Relaxed structures: LiCrPBr

In LiCrPBr, one Br atom in 9 was replaced by S, Se or Te. All runs used one cell of 36 atoms, in which the atoms and the lattice relaxed.

S substituting for Br in LiCrPBr (P3m1), 1 in 9, spin-polarized, relaxed in PBEsol (VASP):
{"group": "R3m", "cell": {"a": 10.567, "c": 19.048}, "sites": [["Br", "3a", 0, 0, 0.1405], ["Br", "3a", 0, 0, 0.4733], ["Br", "18c", 0.0009, 0.3352, 0.1404], ["Cr", "9b", 0.1042, 0.2084, 0.9011], ["Cr", "9b", 0.1095, 0.5548, 0.9012], ["Cr", "9b", 0.1106, 0.5553, 0.2356], ["Li", "9b", 0.1013, 0.2027, 0.721], ["Li", "9b", 0.1084, 0.5542, 0.7142], ["Li", "9b", 0.1097, 0.2195, 0.3791], ["P", "9b", 0.2201, 0.4402, 0.9593], ["P", "9b", 0.2208, 0.4415, 0.6323], ["P", "9b", 0.222, 0.111, 0.6301], ["S", "3a", 0, 0, 0.8217]]}

Se substituting for Br in LiCrPBr (P3m1), 1 in 9, spin-polarized, relaxed in PBEsol (VASP):
{"group": "R3m", "cell": {"a": 10.595, "c": 19.121}, "sites": [["Br", "3a", 0, 0, 0.1411], ["Br", "3a", 0, 0, 0.4738], ["Br", "18c", 0.0017, 0.3346, 0.1413], ["Cr", "9b", 0.1067, 0.2133, 0.9019], ["Cr", "9b", 0.1102, 0.5551, 0.902], ["Cr", "9b", 0.1108, 0.5554, 0.2356], ["Li", "9b", 0.1051, 0.2103, 0.7181], ["Li", "9b", 0.1093, 0.5547, 0.7142], ["Li", "9b", 0.1105, 0.2209, 0.3798], ["P", "9b", 0.221, 0.4419, 0.9605], ["P", "9b", 0.2212, 0.4424, 0.6315], ["P", "9b", 0.2221, 0.111, 0.6298], ["Se", "3a", 0, 0, 0.817]]}

Te substituting for Br in LiCrPBr (P3m1), 1 in 9, spin-polarized, relaxed in PBEsol (VASP):
{"group": "R3m", "cell": {"a": 10.648, "c": 19.237}, "sites": [["Br", "3a", 0, 0, 0.5252], ["Br", "3a", 0, 0, 0.8578], ["Br", "18c", 0.0003, 0.337, 0.1906], ["Cr", "9b", 0.2205, 0.1103, 0.0973], ["Cr", "9b", 0.2218, 0.1109, 0.4309], ["Cr", "9b", 0.2222, 0.4443, 0.43], ["Li", "9b", 0.2209, 0.4418, 0.9528], ["Li", "9b", 0.2219, 0.4439, 0.2859], ["Li", "9b", 0.2221, 0.1111, 0.9529], ["P", "9b", 0.1109, 0.5555, 0.7037], ["P", "9b", 0.111, 0.222, 0.3703], ["P", "9b", 0.1111, 0.2222, 0.7042], ["Te", "3a", 0, 0, 0.1892]]}
